Relaxed structures: Sn2GeSi

The amount of Ga in Sn2GeSi was varied, by putting it in place of one Ge atom in cells of 32 and 16 atoms. In each cell the atoms and the lattice relaxed.

Ga substituting for Ge in Sn2GeSi (R-3m), 12.5% Ga, relaxed in PBEsol (VASP):
{"group": "R3m", "cell": {"a": 8.497, "c": 42.429}, "sites": [["Ga", "3a", 0, 0, 0.9095], ["Ge", "3a", 0, 0, 0.0909], ["Ge", "9b", 0.0007, 0.5004, 0.0905], ["Ge", "9b", 0.004, 0.502, 0.91], ["Si", "3a", 0, 0, 0.3409], ["Si", "3a", 0, 0, 0.6588], ["Si", "9b", 0.1669, 0.3338, 0.6739], ["Si", "9b", 0.1676, 0.3352, 0.9922], ["Sn", "3a", 0, 0, 0.1529], ["Sn", "3a", 0, 0, 0.402], ["Sn", "3a", 0, 0, 0.597], ["Sn", "3a", 0, 0, 0.8487], ["Sn", "9b", 0.0063, 0.5032, 0.5974], ["Sn", "9b", 0.1668, 0.3335, 0.7354], ["Sn", "9b", 0.1677, 0.3354, 0.1815], ["Sn", "9b", 0.1681, 0.3362, 0.4855]]}

Ga substituting for Ge in Sn2GeSi (R-3m), 25% Ga, relaxed in PBEsol (VASP):
16
Lattice="2.1152 -3.6637 0 -2.1152 -3.6637 0 -2.1152 1.2212 -28.5123" pbc="T T T"
Sn -2.115 -3.664 -27.889
Ge -2.115 -3.664 -25.273
Sn 0 -2.442 -24.327
Si 0 -2.442 -21.717
Si -2.115 -1.221 -21.073
Sn -2.115 -1.221 -18.468
Ga -2.115 -3.664 -17.543
Sn -2.115 -3.664 -14.913
Sn 0 -2.442 -13.595
Ge 0 -2.442 -10.975
Sn 0 -4.885 -10.039
Si 0 -4.885 -7.429
Si -2.115 -3.664 -6.795
Sn -2.115 -3.664 -4.187
Ge 0 -2.442 -3.248
Sn 0 -2.442 -0.629
